Crystal record: Cd6SnSb (P4/mmm)

The starting structure is that of Ag3Sn (Pmmn), with half of the Sn replaced by Sb and Ag replaced by Cd in one ordered arrangement. Relaxed with r2SCAN (GPAW) in place of r2SCAN (VASP), this cell has proportions that differ by 5%, so its geometry is uncertain.

VASP relaxed the cell in r2SCAN, with PBE PAW potentials (Cd, Sn_d, Sb), a 450 eV cutoff, Gaussian smearing of 0.1 eV. A copy was also relaxed with the machine-learned potential PET-MAD-S 1.6.

Computing times, on virtual CPUs of a shared server
Method | k-points | One run
r2SCAN (VASP) | 6×6×6 | not given
r2SCAN (GPAW) | 6×6×6 | 2.8 min on 8 CPUs
rSCAN (VASP) | 6×6×6 | not given
PET-MAD-S 1.6 | n/a | under 1 s on 1 CPU
One run is the wall time to compute the 8-atom cell from scratch, at fixed geometry with those k-points, plus any analysis of its bands, orbitals and charges, which differs between methods.

The density of states is a broadened average over interpolated bands, and can be 20% or more from the value at the Fermi level itself.

data_Cd6SnSb
_symmetry_space_group_name_H-M 'P4/mmm'
_symmetry_Int_Tables_number 123
_cell_length_a 5.647
_cell_length_b 5.647
_cell_length_c 6.12
_cell_angle_alpha 90
_cell_angle_beta 90
_cell_angle_gamma 90
loop_
_atom_site_label
_atom_site_fract_x
_atom_site_fract_y
_atom_site_fract_z
Cd1 0 0 0
Cd2 0.5 0.5 0.5
Cd3 0 0.5 0.2522
Sn1 0 0 0.5
Sb1 0.5 0.5 0

Property | Method and value
Formation energy (eV/atom) | r2SCAN gives 0.113, PET-MAD-S 1.6 gives 0.118
Density of states within 0.4 eV of E_F (states/eV per atom) | r2SCAN gives 0.41

In GPAW, r2SCAN gives a density of states within 0.4 eV of E_F of 0.45 states/eV per atom.

At 0 K, local-orbital PBE in the program SIESTA finds almost no stiffness against one strain. In r2SCAN it is unstable against its elements.